Relaxed structures: AlBNP

In AlBNP, one Al atom in 9 was replaced by Ga, Ge or Pb. All runs used one cell of 36 atoms, in which the atoms and the lattice relaxed.

Ga substituting for Al in AlBNP (P3m1), 1 in 9, relaxed in PBE+D3(BJ) (VASP):
{"group": "R3m", "cell": {"a": 9.497, "c": 19.463}, "sites": [["Al", "3a", 0, 0, 0.3888], ["Al", "3a", 0, 0, 0.7223], ["Al", "18c", 0.0006, 0.335, 0.0556], ["B", "9b", 0.1111, 0.2221, 0.8883], ["B", "9b", 0.1111, 0.2222, 0.2231], ["B", "9b", 0.1111, 0.5555, 0.2219], ["Ga", "3a", 0, 0, 0.0556], ["N", "9b", 0.2196, 0.4392, 0.7222], ["N", "9b", 0.222, 0.111, 0.3891], ["N", "9b", 0.222, 0.111, 0.7221], ["P", "3a", 0, 0, 0.2253], ["P", "3a", 0, 0, 0.5561], ["P", "3a", 0, 0, 0.8851], ["P", "18c", 0, 0.3333, 0.8889]]}

Ge substituting for Al in AlBNP (P3m1), 1 in 9, relaxed in PBE+D3(BJ) (VASP):
{"group": "R3m", "cell": {"a": 9.484, "c": 19.142}, "sites": [["Al", "3a", 0, 0, 0.3891], ["Al", "3a", 0, 0, 0.7219], ["Al", "18c", 0.0014, 0.3313, 0.3891], ["B", "9b", 0.1109, 0.5555, 0.555], ["B", "9b", 0.111, 0.222, 0.5556], ["B", "9b", 0.1111, 0.5555, 0.8892], ["Ge", "3a", 0, 0, 0.0534], ["N", "9b", 0.2206, 0.1103, 0.0553], ["N", "9b", 0.2215, 0.1108, 0.7225], ["N", "9b", 0.2221, 0.111, 0.389], ["P", "3a", 0, 0, 0.2236], ["P", "3a", 0, 0, 0.5559], ["P", "3a", 0, 0, 0.8904], ["P", "18c", 0, 0.3334, 0.8885]]}

Pb substituting for Al in AlBNP (P3m1), 1 in 9, relaxed in PBE+D3(BJ) (VASP):
{"group": "R3m", "cell": {"a": 9.569, "c": 19.276}, "sites": [["Al", "3a", 0, 0, 0.3901], ["Al", "3a", 0, 0, 0.7216], ["Al", "18c", 0.003, 0.3431, 0.0556], ["B", "9b", 0.1107, 0.5554, 0.5548], ["B", "9b", 0.1107, 0.5554, 0.8898], ["B", "9b", 0.111, 0.2221, 0.5553], ["N", "9b", 0.2085, 0.4169, 0.722], ["N", "9b", 0.2201, 0.1101, 0.7222], ["N", "9b", 0.2214, 0.1107, 0.3892], ["P", "3a", 0, 0, 0.2242], ["P", "3a", 0, 0, 0.5561], ["P", "3a", 0, 0, 0.8859], ["P", "18c", 0.0001, 0.3334, 0.2222], ["Pb", "3a", 0, 0, 0.0549]]}
